Magnetic moments of Ba2MnSO6 (Fm-3m)

The starting structure is that of Ba2CuTeO6 (I4/m), with Cu replaced by Mn, and Te replaced by S.

VASP relaxed the atoms and the lattice in PBE+U, with PBE PAW potentials (O, S, Mn_pv, Ba_sv_GW), a 520 eV cutoff, Gaussian smearing of 0.05 eV, U = 3.9 eV on Mn d and 4×4×3 k-points along the computed cell's own vectors. r2SCAN was run once at that geometry, with no U, from the same starting spins. The spins are collinear and spin–orbit coupling is left out, so no moment has an orbital part. An atom's moment is the part within a sphere round it, so the atoms' moments needn't add up to the cell's. In a test, such moments on V to Ni lay typically 0.2 to 0.4 μB from measured ordered moments. In a test, a search of spin orders like the one below ended with antiparallel spins for three in four known antiferromagnets, and with parallel ones for seven in eight ferromagnets.

Computing times, on virtual CPUs of a shared server
Method | k-points | Work | Runs | Total CPU time
PBE+U (VASP) | 4×4×3 | 1 cell of 20 atoms, relaxed | 8 | 66 min
r2SCAN (VASP) | 4×4×3 | 1 cell of 20 atoms, fixed geometry | 1 | 26 min
A total includes any relaxation, mostly from another method's geometry, and further runs for band edges, spin states, other properties or references, whose cells and meshes can differ.

The PBE+U formation energy is against the pure elements, each relaxed by the same method but with no U on Mn. It includes the fitted corrections of Wang et al. (2021) that the Materials Project uses: −0.687 eV for each O and −1.668 eV for each Mn. In a test on known compounds, such values lay typically 0.05 eV per atom from measured enthalpies, and over 0.18 in one case of ten. It doesn't show whether the crystal is stable against other compounds.

The crystal is cubic (Fm-3m). Its 20-atom cell in fractional coordinates:
a, b, c = 5.624, 5.624, 7.954 Å; α, β, γ = 90°, 90°, 90°
O 0.5 0.5 0.218
O 0.218 0.782 0.5
O 0.282 0.718 0
O 0 0 0.282
O 0.282 0.282 0
O 0.718 0.718 0
O 0 0 0.718
O 0.718 0.282 0
O 0.782 0.218 0.5
O 0.5 0.5 0.782
O 0.782 0.782 0.5
O 0.218 0.218 0.5
S 0.5 0.5 0
S 0 0 0.5
Mn 0 0 0
Mn 0.5 0.5 0.5
Ba 0 0.5 0.25
Ba 0.5 0 0.25
Ba 0.5 0 0.75
Ba 0 0.5 0.75

Spin moments in μB, in the same order of atoms:
PBE+U: −0.01 −0.02 0.02 0.01 0.02 0.02 0.01 0.02 −0.02 −0.01 −0.02 −0.02 0.01 −0.01 4.59 −4.59 0.00 0.00 0.00 0.00
r2SCAN: −0.01 −0.02 0.02 0.01 0.02 0.02 0.01 0.02 −0.02 −0.01 −0.02 −0.02 0.02 −0.02 4.50 −4.50 0.00 0.00 0.00 0.00

Property | Method and value
Net spin moment of the 20-atom cell | PBE+U gives 0.00 μB, r2SCAN gives 0.00 μB
Formation energy | PBE+U gives −2.259 eV/atom
Volume | PBE+U gives 12.58 Å³ per atom

In PBE+U the state given has antiparallel spins that cancel, and a gap at the computed k-points. Its spins started with sizes of 5 μB on Mn. The cell was doubled to hold this order. The crystal was first relaxed from a start with parallel spins, and two other patterns of signs were then tried at that geometry. The lower lay 16 meV per atom of Mn below the first state, so it was relaxed in its turn and is the one given. The first had parallel spins, with a net moment of 10.00 μB for this cell. An order that wasn't tried may lie lower. The relaxation kept the symmetry of the atoms and their starting spins. Any distortions of under 0.02 Å were then averaged out. The crystal started in the space group I4/m and ended in Fm-3m. That change may belong to this one state at 0 K, and need not be seen in a sample.